CoNiAl (I41md)

The starting structure is that of TiAl2 (I4_1/amd), with half of the Al replaced by Co and Ti replaced by Ni in one ordered arrangement.

Method
VASP relaxed the cell in r2SCAN, with PBE PAW potentials (Al, Co, Ni), a 500 eV cutoff, Gaussian smearing of 0.1 eV. That geometry also served for SCAN (VASP). A copy was also relaxed with PBEsol (VASP) and the machine-learned potential MACE-MPA-0.

Computing times, on virtual CPUs of a shared Intel Xeon server
Method | k-points | One run
r2SCAN (VASP) | 9×9×9 | not given
PBEsol (VASP) | 9×9×9 | not given
SCAN (VASP) | 9×9×9 | not given
mBEEF (VASP) | 9×9×9 | not given
MACE-MPA-0 | n/a | under 1 s on 1 CPU
PBEsol+DMFT (w2dynamics) | 10×10×10 | 15 min on 16 CPUs
One run is the wall time to compute the 12-atom cell from scratch, at fixed geometry with those k-points, plus any analysis of its bands, orbitals and charges, which differs between methods. DMFT's k-points and times are for primitive cells, which can have fewer atoms, and one run covers its bands and all the iterations of its loop.

r2SCAN tends to overstate a metal's moments. The density of states is a broadened average over interpolated bands, and can be 20% or more from the value at the Fermi level itself. Bulk CoNiAl was computed with parallel spins. At its relaxed geometry under PBEsol, one antiparallel start ends about 20 meV per magnetic atom higher, and no other order was tried. That test may not hold for r2SCAN, which finds much larger moments.

Structure
The crystal is tetragonal, I41md (No. 109), with a = 3.519 Å, c = 22.371 Å. Its sites are Al 4a (0, 0, 0.0035), 4a (0, 0, 0.6627); Co 4a (0, 0, 0.8323), 4a (0, 0, 0.5011); Ni 4a (0, 0, 0.3342), 4a (0, 0, 0.1662).

Stability
At 0 K, MACE-MPA-0 finds no imaginary vibration in a supercell of 48 atoms.

Properties
Method | Formation energy (eV/atom) | Bulk modulus (GPa) | Density of states within 0.4 eV of E_F (states/eV per atom)
r2SCAN | −0.321 | n/a | 0.61
PBEsol | −0.333 | n/a | 1.10
MACE-MPA-0 | −0.338 | 155 | n/a
SCAN | n/a | n/a | 0.52